Relaxed structures: NaBF4

Shear strain was applied to NaBF4 between [010] and [001]. The strain is the decrease of the right angle between them, in hundredths of a radian. Only the atoms relaxed in the strained cells.

NaBF4 (Cmcm), relaxed in PBEsol (our DFT code):
{"group": "Cmcm", "cell": {"a": 6.863, "b": 6.193, "c": 6.868}, "sites": [["B", "4c", 0, 0.1579, 0.75], ["F", "8f", 0, 0.2917, 0.5843], ["F", "8g", 0.1662, 0.0257, 0.75], ["Na", "4c", 0, 0.3462, 0.25]]}

NaBF4 (Cmcm), relaxed in PBE (VASP):
{"group": "Cmcm", "cell": {"a": 6.935, "b": 6.312, "c": 6.922}, "sites": [["B", "4c", 0, 0.1592, 0.75], ["F", "8f", 0, 0.2916, 0.5842], ["F", "8g", 0.166, 0.0285, 0.75], ["Na", "4c", 0, 0.3462, 0.25]]}

NaBF4 (Cmcm), +1.2% shear strain between [010] and [001], relaxed in PBEsol (our DFT code):
{"group": "C2/m", "cell": {"a": 6.193, "b": 6.863, "c": 6.868, "beta": 90.69}, "sites": [["B", "4i", 0.1579, 0, 0.2495], ["F", "4i", 0.2078, 0.5, 0.5837], ["F", "4i", 0.2088, 0.5, 0.9151], ["F", "8j", 0.0257, 0.1662, 0.2486], ["Na", "4i", 0.1539, 0.5, 0.2493]]}

NaBF4 (Cmcm), +1.2% shear strain between [010] and [001], relaxed in LDA (SIESTA):
{"group": "C2/m", "cell": {"a": 5.843, "b": 6.563, "c": 6.612, "beta": 90.69}, "sites": [["B", "4i", 0.1432, 0, 0.2492], ["F", "4i", 0.2145, 0.5, 0.5785], ["F", "4i", 0.2168, 0.5, 0.9217], ["F", "8j", 0.0028, 0.1734, 0.2487], ["Na", "4i", 0.1437, 0.5, 0.2496]]}

NaBF4 (Cmcm), +2.4% shear strain between [010] and [001], relaxed in PBEsol (our DFT code):
{"group": "C2/m", "cell": {"a": 6.194, "b": 6.863, "c": 6.868, "beta": 91.38}, "sites": [["B", "4i", 0.1579, 0, 0.2491], ["F", "4i", 0.2074, 0.5, 0.5831], ["F", "4i", 0.2092, 0.5, 0.9145], ["F", "8j", 0.0256, 0.1662, 0.2471], ["Na", "4i", 0.1541, 0.5, 0.2486]]}

NaBF4 (Cmcm), +2.4% shear strain between [010] and [001], relaxed in LDA (SIESTA):
{"group": "C2/m", "cell": {"a": 5.843, "b": 6.563, "c": 6.612, "beta": 91.38}, "sites": [["B", "4i", 0.1433, 0, 0.2483], ["F", "4i", 0.2133, 0.5, 0.5787], ["F", "4i", 0.2179, 0.5, 0.9219], ["F", "8j", 0.0029, 0.1735, 0.2473], ["Na", "4i", 0.1439, 0.5, 0.2492]]}

NaBF4 (Cmcm), +3.6% shear strain between [010] and [001], relaxed in PBEsol (our DFT code):
{"group": "C2/m", "cell": {"a": 6.194, "b": 6.863, "c": 6.869, "beta": 92.06}, "sites": [["B", "4i", 0.1579, 0, 0.2487], ["F", "4i", 0.207, 0.5, 0.5825], ["F", "4i", 0.2097, 0.5, 0.9139], ["F", "8j", 0.0256, 0.1663, 0.2457], ["Na", "4i", 0.1543, 0.5, 0.2478]]}

NaBF4 (Cmcm), +3.6% shear strain between [010] and [001], relaxed in PBE (VASP):
{"group": "C2/m", "cell": {"a": 6.316, "b": 6.934, "c": 6.922, "beta": 92.06}, "sites": [["B", "4i", 0.1592, 0, 0.2492], ["F", "4i", 0.2078, 0.5, 0.5814], ["F", "4i", 0.2091, 0.5, 0.9131], ["F", "8j", 0.0286, 0.166, 0.2457], ["Na", "4i", 0.1544, 0.5, 0.2471]]}

NaBF4 (Cmcm), +3.6% shear strain between [010] and [001], relaxed in r2SCAN (our DFT code):
{"group": "C2/m", "cell": {"a": 6.079, "b": 6.771, "c": 6.77, "beta": 92.06}, "sites": [["B", "4i", 0.1514, 0, 0.2484], ["F", "4i", 0.2107, 0.5, 0.5814], ["F", "4i", 0.2154, 0.5, 0.9166], ["F", "8j", 0.0172, 0.168, 0.2461], ["Na", "4i", 0.1484, 0.5, 0.248]]}

NaBF4 (Cmcm), +3.6% shear strain between [010] and [001], relaxed in LDA (SIESTA):
{"group": "C2/m", "cell": {"a": 5.844, "b": 6.563, "c": 6.613, "beta": 92.06}, "sites": [["B", "4i", 0.1433, 0, 0.2477], ["F", "4i", 0.2123, 0.5, 0.5785], ["F", "4i", 0.219, 0.5, 0.9218], ["F", "8j", 0.0028, 0.1735, 0.2461], ["Na", "4i", 0.144, 0.5, 0.2486]]}
